Relaxed structures: SiGe

The amount of Bi in SiGe was varied, by putting it in place of one Si atom in cells of 54, 32 and 16 atoms. In each cell the atoms and the lattice relaxed.

Bi substituting for Si in SiGe (F-43m), 3.7% Bi, relaxed in PBEsol (GPAW):
{"group": "F-43m", "cell": {"a": 16.739}, "sites": [["Bi", "4d", 0.25, 0.25, 0.75], ["Ge", "4a", 0, 0, 0], ["Ge", "16e", 0.1578, 0.1578, 0.6578], ["Ge", "16e", 0.1666, 0.1666, 0.3334], ["Ge", "24f", 0, 0, 0.3337], ["Ge", "48h", 0.0005, 0.1669, 0.1669], ["Si", "16e", 0.0833, 0.0833, 0.0833], ["Si", "16e", 0.0834, 0.0834, 0.4166], ["Si", "24g", 0.0838, 0.25, 0.25], ["Si", "48h", 0.0816, 0.0816, 0.751]]}

Bi substituting for Si in SiGe (F-43m), 6.25% Bi, relaxed in PBEsol (GPAW):
{"group": "I-43m", "cell": {"a": 11.19}, "sites": [["Bi", "2a", 0, 0, 0], ["Ge", "8c", 0.1393, 0.1393, 0.8607], ["Ge", "24g", 0.1234, 0.1234, 0.3752], ["Si", "6b", 0, 0, 0.5], ["Si", "24g", 0.0013, 0.2534, 0.2534]]}

Bi substituting for Si in SiGe (F-43m), 12.5% Bi, relaxed in PBEsol (GPAW):
{"group": "F-43m", "cell": {"a": 11.313}, "sites": [["Bi", "4d", 0.25, 0.25, 0.75], ["Ge", "16e", 0.1132, 0.1132, 0.6132], ["Ge", "16e", 0.1257, 0.1257, 0.1257], ["Si", "4c", 0.25, 0.25, 0.25], ["Si", "24f", 0, 0, 0.2476]]}
